Trigonal Ag2Cu2Al from first principles

The starting structure is that of Cu (Fm-3m), with 2/5 of the Cu replaced by Ag and 1/5 of the Cu replaced by Al in one ordered arrangement.

Method
The geometry is from PBEsol (VASP, 500 eV cutoff) under symmetry constraints. Values from the machine-learned potential MACE-MPA-0 follow a separate relaxation.

Computing times, on virtual CPUs of a shared server
Method | k-points | One run
PBEsol (VASP) | 14×14×14 | 2.7 min on 2 CPUs
r2SCAN (VASP) | 14×14×14 | 9 min on 8 CPUs
MACE-MPA-0 | n/a | under 1 s on 1 CPU
One run is the wall time to compute the 5-atom cell from scratch, at fixed geometry with those k-points, plus any analysis of its bands, orbitals and charges, which differs between methods.

The density of states is a broadened average over interpolated bands, and can be 20% or more from the value at the Fermi level itself.

Structure
The crystal is trigonal (R3m). Its primitive cell in extended XYZ format, in Å:
5
Lattice="1.3899 2.4074 0 -1.3899 2.4074 0 0 -1.6049 10.7534" pbc="T T T"
Al 0 0 6.664
Cu 0 3.21 10.572
Cu 0 1.605 8.646
Ag 0 3.21 4.4
Ag 0 1.605 1.978

Stability
At 0 K, MACE-MPA-0 finds no imaginary vibration in a supercell of 80 atoms.

Properties
Method | Formation energy (eV/atom) | Volume per atom (Å³) | Bulk modulus (GPa) | Density of states at E_F (states/eV per atom)
PBEsol | 0.017 | 14.39 | n/a | 0.30
MACE-MPA-0 | 0.025 | 15.21 | 96 | n/a

It has no band gap in PBEsol.